Relaxed structures: GeSb2Te4

One point defect at a time was put into GeSb2Te4: Sb vacancy; Te vacancy (next to 3 Ge and 3 Te); Te interstitial. The perfect cell has 28 atoms. Its lattice was held, and the atoms relaxed.

A neutral Sb vacancy in GeSb2Te4 (R-3m), 28-atom cell, relaxed in PBEsol:
{"group": "R3m", "cell": {"a": 8.489, "c": 38.818}, "sites": [["Ge", "3a", 0, 0, 0.003], ["Ge", "9b", 0.0056, 0.5028, 0.9976], ["Sb", "3a", 0, 0, 0.1412], ["Sb", "9b", 0.0058, 0.5029, 0.8606], ["Sb", "9b", 0.1736, 0.3472, 0.4763], ["Te", "3a", 0, 0, 0.2912], ["Te", "3a", 0, 0, 0.4359], ["Te", "3a", 0, 0, 0.5725], ["Te", "3a", 0, 0, 0.7082], ["Te", "9b", 0.0026, 0.5013, 0.4288], ["Te", "9b", 0.0191, 0.5096, 0.5657], ["Te", "9b", 0.1683, 0.3366, 0.6255], ["Te", "9b", 0.1685, 0.3369, 0.0421]]}

A neutral Te vacancy (next to 3 Ge and 3 Te) in GeSb2Te4 (R-3m), 28-atom cell, relaxed in PBEsol:
{"group": "R3m", "cell": {"a": 8.489, "c": 38.818}, "sites": [["Ge", "3a", 0, 0, 0], ["Ge", "9b", 0.0116, 0.5058, 0], ["Sb", "3a", 0, 0, 0.1422], ["Sb", "3a", 0, 0, 0.8557], ["Sb", "9b", 0.0026, 0.5013, 0.1412], ["Sb", "9b", 0.167, 0.3341, 0.1902], ["Te", "3a", 0, 0, 0.2955], ["Te", "3a", 0, 0, 0.428], ["Te", "3a", 0, 0, 0.5707], ["Te", "9b", 0.0043, 0.5022, 0.568], ["Te", "9b", 0.0054, 0.5027, 0.711], ["Te", "9b", 0.0103, 0.5052, 0.4292], ["Te", "9b", 0.1669, 0.3338, 0.627]]}

A neutral Te interstitial in GeSb2Te4 (R-3m), 28-atom cell, relaxed in PBEsol:
29
Lattice="8.4893 0 0 -4.2447 -7.352 0 -4.2447 2.4507 -12.9394" pbc="T T T"
Ge -2.307 -1.336 -12.842
Ge 3.452 1.988 -12.631
Te -0.068 -0.044 -11.324
Te -2.296 -3.716 -11.211
Te -6.172 -3.568 -11.163
Te -4.362 -0.138 -11.211
Te 0.022 -2.359 -9.268
Te -2.028 1.191 -9.268
Te -4.355 -2.519 -9.062
Te 2.068 1.19 -9.119
Sb 0.149 -4.82 -7.619
Sb -2.054 -1.191 -7.479
Sb -4.197 -4.971 -7.355
Sb 2.09 -1.156 -7.355
Sb -1.971 -3.693 -5.794
Sb 4.309 0.133 -5.794
Sb 2.091 -3.698 -5.624
Sb -0.067 -0.043 -5.54
Te 4.486 -2.316 -4.272
Te -2.072 -6.102 -4.031
Te 2.105 -6.029 -3.808
Te 0.08 -2.522 -3.808
Te 3.984 -4.33 -1.813
Te 2.491 -1.744 -1.813
Te 6.255 -1.294 -1.687
Te -0.064 -4.943 -1.609
Te -3.098 -6.694 -0.976
Ge 6.348 -3.667 -0.003
Ge 4.247 -0.028 -0.003
